Relaxed structures: SeO2

In SeO2, one Se atom in 8 (site 2 of 2) was replaced by Al or Bi. All runs used one cell of 24 atoms, in which the atoms and the lattice relaxed.

Al substituting for Se (site 2 of 2) in SeO2 (Pmc21), 1 in 8, spin-polarized, relaxed in rVV10:
24
Lattice="-5.2925 -4.4265 0.2583 5.0174 -4.0959 0.0158 -0.3381 -4.5111 8.6188" pbc="T T T"
O -1.171 -3.321 0.221
Se -0.187 -4.902 0.492
O 1.421 -4.265 0.486
Al 2.484 -2.887 0.75
O 4.064 -3.887 0.857
O 0.982 -1.516 0.958
O -0.428 -5.037 2.177
O -2.642 -6.971 2.853
Se -2.853 -5.281 3.163
Se 1.873 -5.185 3.446
O 1.738 -6.821 3.767
O 0.664 -9.597 4.18
Se -0.482 -8.1 4.526
O -1.75 -5.209 4.612
O -1.86 -9.384 4.687
Se -0.739 -3.596 4.72
O 0.911 -4.497 4.861
O -0.256 -7.856 6.123
O 4.127 -7.376 6.327
O -2.861 -6.344 7.076
Se -2.788 -7.917 7.482
Se -0.136 -4.999 8.401
O -2.693 -10.502 8.545
O -4.27 -8.006 8.749

Bi substituting for Se (site 2 of 2) in SeO2 (Pmc21), 1 in 8, spin-polarized, relaxed in rVV10:
24
Lattice="-5.2388 -4.35 -0.0225 5.2388 -4.35 -0.0225 0 -4.3284 8.0166" pbc="T T T"
O 1.293 -7.687 0.156
Se -0.259 -4.897 0.182
O -1.293 -3.338 0.179
Se 0.259 -0.547 0.205
O 1.238 -4.019 0.297
O 4.001 -4.019 0.297
O -4.864 -5.366 1.793
O -0.375 -5.366 1.793
Se -2.619 -5.436 2.913
Se 2.619 -5.389 2.979
O -2.619 -7.063 3.186
O 2.619 -7.036 3.162
Se 0.023 -8.135 4.026
Se -0.023 -3.785 4.049
O -1.309 -9.42 4.227
O 1.309 -5.07 4.249
O 1.337 -9.363 4.251
O -1.337 -5.013 4.274
O 0.045 -7.629 5.624
O -0.045 -3.279 5.647
Bi 2.619 -7.796 6.629
O -2.619 -5.944 6.69
Se -2.619 -7.576 6.897
O -2.619 -10.155 7.564
